Relaxed structures: CuSnF6

A uniaxial stress strained CuSnF6 along [0001]. Positive strain is tensile. The atoms and the rest of the lattice relaxed, so that the only stress is the imposed one.

CuSnF6 (R-3), spin-polarized, unstable to distortion according to a learned potential, relaxed in PBEsol (VASP):
{"group": "R-3", "cell": {"a": 5.183, "c": 13.861}, "sites": [["Cu", "3b", 0, 0, 0.5], ["F", "18f", 0.0002, 0.3771, 0.2504], ["Sn", "3a", 0, 0, 0]]}

CuSnF6 (R-3), -2% uniaxial strain along [0001], spin-polarized, relaxed in PBEsol (VASP):
{"group": "R-3", "cell": {"a": 5.249, "c": 13.584}, "sites": [["Cu", "3b", 0, 0, 0.5], ["F", "18f", 0.0007, 0.6197, 0.75], ["Sn", "3a", 0, 0, 0]]}

CuSnF6 (R-3), -1% uniaxial strain along [0001], spin-polarized, relaxed in PBEsol (VASP):
{"group": "R-3", "cell": {"a": 5.215, "c": 13.722}, "sites": [["Cu", "3b", 0, 0, 0.5], ["F", "18f", 0.0002, 0.3788, 0.7498], ["Sn", "3a", 0, 0, 0]]}

CuSnF6 (R-3), +1% uniaxial strain along [0001], spin-polarized, relaxed in PBEsol (VASP):
{"group": "R-3", "cell": {"a": 5.15, "c": 14.0}, "sites": [["Cu", "3b", 0, 0, 0.5], ["F", "18f", 0.0006, 0.6252, 0.2507], ["Sn", "3a", 0, 0, 0]]}

CuSnF6 (R-3), +2% uniaxial strain along [0001], spin-polarized, relaxed in PBEsol (VASP):
{"group": "R-3", "cell": {"a": 5.118, "c": 14.138}, "sites": [["Cu", "3b", 0, 0, 0.5], ["F", "18f", 0.001, 0.374, 0.2509], ["Sn", "3a", 0, 0, 0]]}

CuSnF6 (R-3), +2% uniaxial strain along [0001], other dimensions held, spin-polarized, relaxed in PBEsol (VASP):
{"group": "R-3", "cell": {"a": 5.183, "c": 14.138}, "sites": [["Cu", "3b", 0, 0, 0.5], ["F", "18f", 0.001, 0.6177, 0.2509], ["Sn", "3a", 0, 0, 0]]}
